Relaxed structures: ZrSi

Films of ZrSi with (010) faces were cut to different thicknesses. Each has the bulk's composition, and bare surfaces. The in-plane lattice was held at the bulk's, and all atoms relaxed.

The (010) surface of ZrSi (Cmcm), 5.0 Å film, relaxed in PBE (VASP):
4
Lattice="3.7652 0 0 0 3.7796 0 0 0 15.8967" pbc="T T F"
Zr 2.824 0 6.746
Si 0.941 1.89 6.934
Si 2.824 1.89 8.963
Zr 0.941 0 9.151

The (010) surface of ZrSi (Cmcm), 10.0 Å film, relaxed in PBE (VASP):
8
Lattice="3.7652 0 0 0 3.7796 0 0 0 20.8774" pbc="T T F"
Zr 2.824 0 6.713
Si 0.941 1.89 6.898
Si 2.824 1.89 8.763
Zr 0.941 0 9.335
Zr 2.824 1.89 11.542
Si 0.941 0 12.115
Si 2.824 0 13.979
Zr 0.941 1.89 14.165

The (010) surface of ZrSi (Cmcm), 14.9 Å film, relaxed in PBE (VASP):
12
Lattice="3.7652 0 0 0 3.7796 0 0 0 25.858" pbc="T T F"
Zr 2.824 0 6.689
Si 0.941 1.89 6.879
Si 2.824 1.89 8.729
Zr 0.941 0 9.362
Zr 2.824 1.89 11.484
Si 0.941 0 12.135
Si 2.824 0 13.723
Zr 0.941 1.89 14.374
Zr 2.824 0 16.496
Si 0.941 1.89 17.129
Si 2.824 1.89 18.979
Zr 0.941 0 19.169

The (010) surface of ZrSi (Cmcm), 19.9 Å film, relaxed in PBE (VASP):
16
Lattice="3.7652 0 0 0 3.7796 0 0 0 30.8386" pbc="T T F"
Zr 2.824 0 6.688
Si 0.941 1.89 6.872
Si 2.824 1.89 8.727
Zr 0.941 0 9.362
Zr 2.824 1.89 11.489
Si 0.941 0 12.128
Si 2.824 0 13.708
Zr 0.941 1.89 14.378
Zr 2.824 0 16.461
Si 0.941 1.89 17.131
Si 2.824 1.89 18.711
Zr 0.941 0 19.35
Zr 2.824 1.89 21.477
Si 0.941 0 22.112
Si 2.824 0 23.967
Zr 0.941 1.89 24.151
